Relaxed structures: RbGdTe4

In RbGdTe4, one Gd atom in 4 was replaced by Sr or Zr. All runs used one cell of 24 atoms, in which the atoms and the lattice relaxed.

RbGdTe4 (P4/nbm), spin-polarized, relaxed in r2SCAN (our DFT code):
{"group": "P4/nbm", "origin": 2, "cell": {"a": 6.908, "c": 9.144}, "sites": [["Gd", "2b", 0.25, 0.25, 0.5], ["Rb", "2a", 0.25, 0.25, 0], ["Te", "8m", 0.1065, 0.6065, 0.2973]]}

RbGdTe4 (P4/nbm), spin-polarized, relaxed in SCAN+rVV10 (VASP):
{"group": "P4/nbm", "origin": 2, "cell": {"a": 6.853, "c": 9.015}, "sites": [["Gd", "2b", 0.25, 0.25, 0.5], ["Rb", "2a", 0.25, 0.25, 0], ["Te", "8m", 0.1053, 0.6053, 0.2952]]}

RbGdTe4 (P4/nbm), spin-polarized, relaxed in HSE06 (our DFT code):
{"group": "P4/nbm", "origin": 2, "cell": {"a": 6.885, "c": 9.173}, "sites": [["Gd", "2b", 0.25, 0.25, 0.5], ["Rb", "2a", 0.25, 0.25, 0], ["Te", "8m", 0.1072, 0.6072, 0.2994]]}

RbGdTe4 (P4/nbm), spin-polarized, relaxed in HISS (our DFT code):
{"group": "P4/nbm", "origin": 2, "cell": {"a": 6.888, "c": 9.136}, "sites": [["Gd", "2b", 0.25, 0.25, 0.5], ["Rb", "2a", 0.25, 0.25, 0], ["Te", "8m", 0.1084, 0.6084, 0.2991]]}

Sr substituting for Gd in RbGdTe4 (P4/nbm), 1 in 4, spin-polarized, relaxed in PBEsol (our DFT code):
{"group": "I422", "cell": {"a": 9.541, "c": 18.533}, "sites": [["Gd", "2b", 0, 0, 0.5], ["Gd", "4c", 0, 0.5, 0], ["Rb", "4d", 0, 0.5, 0.25], ["Rb", "4e", 0, 0, 0.2487], ["Sr", "2a", 0, 0, 0], ["Te", "16k", 0.1027, 0.2517, 0.602], ["Te", "16k", 0.1031, 0.2641, 0.1055]]}

Sr substituting for Gd in RbGdTe4 (P4/nbm), 1 in 4, spin-polarized, relaxed in r2SCAN (our DFT code):
{"group": "I422", "cell": {"a": 9.778, "c": 18.584}, "sites": [["Gd", "2b", 0, 0, 0.5], ["Gd", "4c", 0, 0.5, 0], ["Rb", "4d", 0, 0.5, 0.25], ["Rb", "4e", 0, 0, 0.2483], ["Sr", "2a", 0, 0, 0], ["Te", "16k", 0.1066, 0.2504, 0.6017], ["Te", "16k", 0.1077, 0.2637, 0.1051]]}

Zr substituting for Gd in RbGdTe4 (P4/nbm), 1 in 4, spin-polarized, relaxed in PBEsol (our DFT code):
{"group": "I422", "cell": {"a": 9.523, "c": 18.043}, "sites": [["Gd", "2b", 0, 0, 0.5], ["Gd", "4c", 0, 0.5, 0], ["Rb", "4d", 0, 0.5, 0.25], ["Rb", "4e", 0, 0, 0.2501], ["Te", "16k", 0.1004, 0.236, 0.0965], ["Te", "16k", 0.1011, 0.2484, 0.6017], ["Zr", "2a", 0, 0, 0]]}

Zr substituting for Gd in RbGdTe4 (P4/nbm), 1 in 4, spin-polarized, relaxed in r2SCAN (our DFT code):
{"group": "I422", "cell": {"a": 9.711, "c": 18.209}, "sites": [["Gd", "2b", 0, 0, 0.5], ["Gd", "4c", 0, 0.5, 0], ["Rb", "4d", 0, 0.5, 0.25], ["Rb", "4e", 0, 0, 0.2508], ["Te", "16k", 0.1037, 0.2352, 0.0968], ["Te", "16k", 0.1041, 0.2496, 0.6013], ["Zr", "2a", 0, 0, 0]]}
